Relaxed structures: W3MoB8

A uniaxial stress strained W3MoB8 along [0001]. Positive strain is tensile. The atoms and the rest of the lattice relaxed, so that the only stress is the imposed one.

W3MoB8 (P3m1), -1.6% uniaxial strain along [0001], relaxed in PBE (VASP):
{"group": "P3m1", "cell": {"a": 3.03, "c": 13.822}, "sites": [["B", "1a", 0, 0, 0.2502], ["B", "1a", 0, 0, 0.7499], ["B", "1b", "1/3", "2/3", 0.523], ["B", "1b", "1/3", "2/3", 0.75], ["B", "1b", "1/3", "2/3", 0.9768], ["B", "1c", "2/3", "1/3", 0.0237], ["B", "1c", "2/3", "1/3", 0.2504], ["B", "1c", "2/3", "1/3", 0.4764], ["Mo", "1b", "1/3", "2/3", 0.3635], ["W", "1b", "1/3", "2/3", 0.1364], ["W", "1c", "2/3", "1/3", 0.6355], ["W", "1c", "2/3", "1/3", 0.8642]]}

W3MoB8 (P3m1), -0.8% uniaxial strain along [0001], relaxed in PBE (VASP):
{"group": "P3m1", "cell": {"a": 3.024, "c": 13.934}, "sites": [["B", "1a", 0, 0, 0.2501], ["B", "1a", 0, 0, 0.7499], ["B", "1b", "1/3", "2/3", 0.5228], ["B", "1b", "1/3", "2/3", 0.75], ["B", "1b", "1/3", "2/3", 0.9771], ["B", "1c", "2/3", "1/3", 0.0234], ["B", "1c", "2/3", "1/3", 0.2503], ["B", "1c", "2/3", "1/3", 0.4768], ["Mo", "1b", "1/3", "2/3", 0.3638], ["W", "1b", "1/3", "2/3", 0.136], ["W", "1c", "2/3", "1/3", 0.6352], ["W", "1c", "2/3", "1/3", 0.8645]]}

W3MoB8 (P3m1), +0.8% uniaxial strain along [0001], relaxed in PBE (VASP):
{"group": "P3m1", "cell": {"a": 3.013, "c": 14.159}, "sites": [["B", "1a", 0, 0, 0.2501], ["B", "1a", 0, 0, 0.75], ["B", "1b", "1/3", "2/3", 0.5223], ["B", "1b", "1/3", "2/3", 0.75], ["B", "1b", "1/3", "2/3", 0.9776], ["B", "1c", "2/3", "1/3", 0.0228], ["B", "1c", "2/3", "1/3", 0.2502], ["B", "1c", "2/3", "1/3", 0.4774], ["Mo", "1b", "1/3", "2/3", 0.3645], ["W", "1b", "1/3", "2/3", 0.1353], ["W", "1c", "2/3", "1/3", 0.6345], ["W", "1c", "2/3", "1/3", 0.8653]]}

W3MoB8 (P3m1), +1.6% uniaxial strain along [0001], relaxed in PBE (VASP):
{"group": "P3m1", "cell": {"a": 3.007, "c": 14.271}, "sites": [["B", "1a", 0, 0, 0.25], ["B", "1a", 0, 0, 0.75], ["B", "1b", "1/3", "2/3", 0.5221], ["B", "1b", "1/3", "2/3", 0.7501], ["B", "1b", "1/3", "2/3", 0.9779], ["B", "1c", "2/3", "1/3", 0.0225], ["B", "1c", "2/3", "1/3", 0.2501], ["B", "1c", "2/3", "1/3", 0.4777], ["Mo", "1b", "1/3", "2/3", 0.3649], ["W", "1b", "1/3", "2/3", 0.1349], ["W", "1c", "2/3", "1/3", 0.6341], ["W", "1c", "2/3", "1/3", 0.8657]]}

W3MoB8 (P3m1), +1.6% uniaxial strain along [0001], other dimensions held, relaxed in PBE (VASP):
{"group": "P3m1", "cell": {"a": 3.019, "c": 14.271}, "sites": [["B", "1a", 0, 0, 0.25], ["B", "1a", 0, 0, 0.75], ["B", "1b", "1/3", "2/3", 0.5222], ["B", "1b", "1/3", "2/3", 0.7501], ["B", "1b", "1/3", "2/3", 0.9778], ["B", "1c", "2/3", "1/3", 0.0226], ["B", "1c", "2/3", "1/3", 0.2501], ["B", "1c", "2/3", "1/3", 0.4777], ["Mo", "1b", "1/3", "2/3", 0.3648], ["W", "1b", "1/3", "2/3", 0.135], ["W", "1c", "2/3", "1/3", 0.6342], ["W", "1c", "2/3", "1/3", 0.8656]]}
